Relaxed structures: Ge5HfN8

In Ge5HfN8, one Ge atom in 10 (site 2 of 2) was replaced by Al or Sb. All runs used one cell of 28 atoms, in which the atoms and the lattice relaxed.

Ge5HfN8 (I-4), relaxed in r2SCAN (VASP):
{"group": "I-4", "cell": {"a": 6.963, "c": 6.916}, "sites": [["Ge", "2c", 0, 0.5, 0.25], ["Ge", "8g", 0.114, 0.7463, 0.8775], ["Hf", "2b", 0, 0, 0.5], ["N", "8g", 0.0324, 0.2729, 0.1041], ["N", "8g", 0.0327, 0.2383, 0.6581]]}

Al substituting for Ge (site 2 of 2) in Ge5HfN8 (I-4), 1 in 10, spin-polarized, relaxed in r2SCAN (VASP):
{"group": "P-4", "cell": {"a": 6.966, "c": 6.92}, "sites": [["Al", "1c", 0.5, 0.5, 0], ["Ge", "1b", 0, 0, 0.5], ["Ge", "4h", 0.1134, 0.2494, 0.1292], ["Ge", "4h", 0.253, 0.6118, 0.3707], ["Hf", "2g", 0, 0.5, 0.752], ["N", "4h", 0.0346, 0.7389, 0.9092], ["N", "4h", 0.0348, 0.7751, 0.3541], ["N", "4h", 0.2379, 0.4664, 0.5923], ["N", "4h", 0.2705, 0.4666, 0.1468]]}

Sb substituting for Ge (site 2 of 2) in Ge5HfN8 (I-4), 1 in 10, spin-polarized, relaxed in r2SCAN (VASP):
{"group": "P-4", "cell": {"a": 7.047, "c": 6.953}, "sites": [["Ge", "1b", 0, 0, 0.5], ["Ge", "4h", 0.0996, 0.244, 0.1322], ["Ge", "4h", 0.2483, 0.6148, 0.3824], ["Hf", "2g", 0, 0.5, 0.7592], ["N", "4h", 0.0376, 0.7774, 0.36], ["N", "4h", 0.0391, 0.7431, 0.907], ["N", "4h", 0.2402, 0.4664, 0.6021], ["N", "4h", 0.2425, 0.4682, 0.158], ["Sb", "1c", 0.5, 0.5, 0]]}

Sb substituting for Ge (site 2 of 2) in Ge5HfN8 (I-4), 1 in 10, spin-polarized, relaxed in PBEsol (VASP):
{"group": "P-4", "cell": {"a": 7.049, "c": 6.908}, "sites": [["Ge", "1b", 0, 0, 0.5], ["Ge", "4h", 0.0985, 0.2442, 0.1319], ["Ge", "4h", 0.2483, 0.6142, 0.382], ["Hf", "2g", 0, 0.5, 0.7596], ["N", "4h", 0.0361, 0.7748, 0.3627], ["N", "4h", 0.0376, 0.7457, 0.9035], ["N", "4h", 0.2395, 0.4707, 0.1534], ["N", "4h", 0.2425, 0.4677, 0.605], ["Sb", "1c", 0.5, 0.5, 0]]}
